Relaxed structures: K2MnI6

In K2MnI6, every K atom was replaced by Na, Rb, Ag or Cs. Each began in the structure of K2MnI6, and the atoms and the lattice relaxed within its symmetry.

K2MnI6 (Fm-3m), spin-polarized, unstable to distortion according to a learned potential, relaxed in MS1 (VASP):
{"group": "Fm-3m", "cell": {"a": 11.405}, "sites": [["I", "24e", 0, 0, 0.2357], ["K", "8c", 0.25, 0.25, 0.25], ["Mn", "4a", 0, 0, 0]]}

Na2MnI6 (Fm-3m), spin-polarized, unstable to distortion according to a learned potential, relaxed in PBEsol (our DFT code):
{"group": "Fm-3m", "cell": {"a": 10.83}, "sites": [["I", "24e", 0, 0, 0.2448], ["Mn", "4a", 0, 0, 0], ["Na", "8c", 0.25, 0.25, 0.25]]}

Na2MnI6 (Fm-3m), spin-polarized, unstable to distortion according to a learned potential, relaxed in MS1 (VASP):
{"group": "Fm-3m", "cell": {"a": 11.227}, "sites": [["I", "24e", 0, 0, 0.2384], ["Mn", "4a", 0, 0, 0], ["Na", "8c", 0.25, 0.25, 0.25]]}

Rb2MnI6 (Fm-3m), spin-polarized, relaxed in PBEsol (our DFT code):
{"group": "Fm-3m", "cell": {"a": 11.051}, "sites": [["I", "24e", 0, 0, 0.2414], ["Mn", "4a", 0, 0, 0], ["Rb", "8c", 0.25, 0.25, 0.25]]}

Rb2MnI6 (Fm-3m), spin-polarized, relaxed in MS1 (VASP):
{"group": "Fm-3m", "cell": {"a": 11.533}, "sites": [["I", "24e", 0, 0, 0.2336], ["Mn", "4a", 0, 0, 0], ["Rb", "8c", 0.25, 0.25, 0.25]]}

Ag2MnI6 (Fm-3m), spin-polarized, unstable to distortion according to a learned potential, relaxed in PBEsol (our DFT code):
{"group": "Fm-3m", "cell": {"a": 10.507}, "sites": [["Ag", "8c", 0.25, 0.25, 0.25], ["I", "24e", 0, 0, 0.2482], ["Mn", "4a", 0, 0, 0]]}

Ag2MnI6 (Fm-3m), spin-polarized, unstable to distortion according to a learned potential, relaxed in MS1 (VASP):
{"group": "Fm-3m", "cell": {"a": 10.948}, "sites": [["Ag", "8c", 0.25, 0.25, 0.25], ["I", "24e", 0, 0, 0.2423], ["Mn", "4a", 0, 0, 0]]}

Cs2MnI6 (Fm-3m), spin-polarized, relaxed in PBEsol (our DFT code):
{"group": "Fm-3m", "cell": {"a": 11.192}, "sites": [["Cs", "8c", 0.25, 0.25, 0.25], ["I", "24e", 0, 0, 0.2388], ["Mn", "4a", 0, 0, 0]]}

Cs2MnI6 (Fm-3m), spin-polarized, relaxed in MS1 (VASP):
{"group": "Fm-3m", "cell": {"a": 11.732}, "sites": [["Cs", "8c", 0.25, 0.25, 0.25], ["I", "24e", 0, 0, 0.2303], ["Mn", "4a", 0, 0, 0]]}

Rb2MnI6 (Fm-3m), held on the lattice of K2MnI6, spin-polarized, relaxed in r2SCAN (our DFT code):
{"group": "Fm-3m", "cell": {"a": 11.241}, "sites": [["I", "24e", 0, 0, 0.2419], ["Mn", "4a", 0, 0, 0], ["Rb", "8c", 0.25, 0.25, 0.25]]}

Rb2MnI6 (Fm-3m), held on the lattice of K2MnI6, spin-polarized, relaxed in PBEsol (our DFT code):
{"group": "Fm-3m", "cell": {"a": 10.976}, "sites": [["I", "24e", 0, 0, 0.2427], ["Mn", "4a", 0, 0, 0], ["Rb", "8c", 0.25, 0.25, 0.25]]}

Rb2MnI6 (Fm-3m), held on the lattice of K2MnI6, spin-polarized, relaxed in MS1 (VASP):
{"group": "Fm-3m", "cell": {"a": 11.407}, "sites": [["I", "24e", 0, 0, 0.2357], ["Mn", "4a", 0, 0, 0], ["Rb", "8c", 0.25, 0.25, 0.25]]}
